LiNbS3 (C2/m)

LiNbS3 was modelled from LiNbO3 (R-3c) by relaxing it anew from a structure of space group C2/m, then replacing O by S.

How was it computed?
Quantum ESPRESSO relaxed the cell in PBEsol, with GBRV 1.5 ultrasoft PBEsol pseudopotentials, cutoffs of 40 Ry for the orbitals and 320 Ry for the density, and Gaussian smearing of 0.1 eV. That geometry also served for the hybrid HSE06@PBE (GPAW) and LAK (VASP).

Computing times, on virtual CPUs of a shared server
Method | k-points | One run
PBEsol (Quantum ESPRESSO) | 6×6×5 | 2.4 min on 8 CPUs
LAK (VASP) | 6×6×5 | not given
HSE06@PBE (GPAW) | 3×3×3 | not given
One run is the wall time to compute the 10-atom cell from scratch, at fixed geometry with those k-points, plus any analysis of its bands, orbitals and charges, which differs between methods.

A machine-learned potential finds that this structure, once disturbed, distorts and gains at least 19 meV per atom. The HSE06@PBE k-mesh misses a band edge, which was reached by a step of 0.29 eV along the PBEsol bands. The formation energy's elemental references include the S8 molecule.

Where are the atoms?
The crystal is monoclinic (C2/m). Its primitive cell in POSCAR format:
LiNbS3
1.0
3.0236 -5.2855 -0.1373
3.0236 5.2855 -0.1373
-1.7114 0 5.98
Li S Nb
2 6 2
Direct
0.3375 0.6626 0.5
0.6626 0.3375 0.5
0.7696 0.7696 0.7627
0.2304 0.2304 0.2373
0.0769 0.4233 0.7621
0.5767 0.9231 0.2379
0.9231 0.5767 0.2379
0.4233 0.0769 0.7621
0.1662 0.8338 0
0.8338 0.1662 0

What does the calculation predict?
Band gap (eV): PBEsol gives 0.39, HSE06@PBE gives 1.31, LAK gives 0.83
Formation energy (eV/atom): PBEsol gives −1.015
Volume per atom (Å³): PBEsol gives 18.87
Harmonic-mean electron mass (m_e): PBEsol gives 0.504, LAK gives 0.563

In PBEsol the gap is indirect; the valence edge is mainly S p; the conduction edge is mainly Nb d and S p.